Relaxed structures: HfWCN

One point defect at a time was put into HfWCN: N vacancy; H interstitial. The perfect cell has 36 atoms. Its lattice was held, and the atoms relaxed.

A neutral H interstitial in HfWCN (P3m1), 36-atom cell, relaxed in r2SCAN (VASP):
{"group": "R3m", "cell": {"a": 8.963, "c": 17.347}, "sites": [["C", "9b", 0.1093, 0.5547, 0.7306], ["C", "9b", 0.1108, 0.2215, 0.3963], ["C", "9b", 0.1109, 0.2218, 0.7297], ["H", "3a", 0, 0, 0.9789], ["Hf", "9b", 0.2184, 0.4368, 0.6395], ["Hf", "9b", 0.22, 0.44, 0.9736], ["Hf", "9b", 0.221, 0.4419, 0.3068], ["N", "9b", 0.1089, 0.5544, 0.5502], ["N", "9b", 0.1108, 0.2217, 0.2184], ["N", "9b", 0.1111, 0.2222, 0.5514], ["W", "9b", 0.222, 0.111, 0.4722], ["W", "9b", 0.2221, 0.1111, 0.1389], ["W", "9b", 0.2222, 0.4444, 0.4718]]}

A neutral H interstitial in HfWCN (P3m1), 36-atom cell, relaxed in PBE (VASP):
{"group": "R3m", "cell": {"a": 8.998, "c": 17.423}, "sites": [["C", "9b", 0.1095, 0.5547, 0.7306], ["C", "9b", 0.1109, 0.2217, 0.3964], ["C", "9b", 0.1109, 0.2218, 0.7297], ["H", "3a", 0, 0, 0.9826], ["Hf", "9b", 0.2185, 0.437, 0.6394], ["Hf", "9b", 0.2206, 0.4412, 0.9735], ["Hf", "9b", 0.2212, 0.4423, 0.3068], ["N", "9b", 0.1093, 0.5547, 0.55], ["N", "9b", 0.111, 0.2219, 0.2179], ["N", "9b", 0.1111, 0.2222, 0.551], ["W", "9b", 0.222, 0.111, 0.4722], ["W", "9b", 0.2222, 0.4444, 0.4718], ["W", "9b", 0.2222, 0.1111, 0.1389]]}
